Crystal record: Cs2CuVO4 (Cmc21)

The starting structure is that of Cs2LiVO4 (Cmc21), with Li replaced by Cu.

Method
VASP relaxed the atoms and the lattice in PBE+U, with PBE PAW potentials (O, V_pv, Cu, Cs_sv), a 520 eV cutoff, Gaussian smearing of 0.05 eV, U = 3.25 eV on V d and 4×4×3 k-points along the computed cell's own vectors. r2SCAN was run once at that geometry, with no U, from the same starting spins. The spins are collinear and spin–orbit coupling is left out, so no moment has an orbital part. An atom's moment is the part within a sphere round it, so the atoms' moments needn't add up to the cell's.

Computing times, on virtual CPUs of a shared Intel Xeon server
Method | k-points | Work | Runs | Total CPU time
PBE+U (VASP) | 4×4×3 | 1 cell of 16 atoms, relaxed | 5 | 81 min
r2SCAN (VASP) | 4×4×3 | 1 cell of 16 atoms, fixed geometry | 1 | 61 min
A total includes any relaxation, mostly from another method's geometry, and further runs for band edges, spin states, other properties or references, whose cells and meshes can differ.

The PBE+U formation energy is against the pure elements, each relaxed by the same method but with no U on V. It includes the fitted corrections of Wang et al. (2021) that the Materials Project uses: −0.687 eV for each O and −1.700 eV for each V. In a test on known compounds, such values lay typically 0.05 eV per atom from measured enthalpies, and over 0.18 in one case of ten. It doesn't show whether the crystal is stable against other compounds.

Results
Net spin moment of the 16-atom cell: PBE+U gives 0.00 μB, r2SCAN gives 0.00 μB
Formation energy: PBE+U gives −2.001 eV/atom
Volume: PBE+U gives 21.12 Å³ per atom

In PBE+U the state given has no atom with a moment of 0.1 μB or more, and a gap at the computed k-points. Its spins started with sizes of 3 μB on V and 1 μB on Cu. The crystal was first relaxed from a start with parallel spins, and one other pattern of signs was then tried at that geometry. That ended with much the same moments as the first. An order that wasn't tried may lie lower. The relaxation kept the symmetry of the atoms and their starting spins. Any distortions of under 0.02 Å were then averaged out.

Structure
The crystal is orthorhombic, Cmc21 (No. 36), with a = 6.225 Å, b = 13.036 Å, c = 8.329 Å. These and the sites are of the conventional cell, and the computed one has 16 atoms.

Element | Site | Position | Spin moment in PBE+U (μB) | Spin moment in r2SCAN (μB)
O | 8b | 0.2685, 0.1602, 0.2091 | 0.00 | 0.00
O | 4a | 0, 0.3795, 0.4225 | 0.00 | 0.00
O | 4a | 0, 0.1730, 0.5603 | 0.00 | 0.00
V | 4a | 0, 0.6920, 0.0988 | 0.00 | 0.00
Cu | 4a | 0, 0.1763, 0.3225 | 0.00 | 0.00
Cs | 4a | 0, 0.3889, 0.0489 | 0.00 | 0.00
Cs | 4a | 0, 0.0813, 0.9077 | 0.00 | 0.00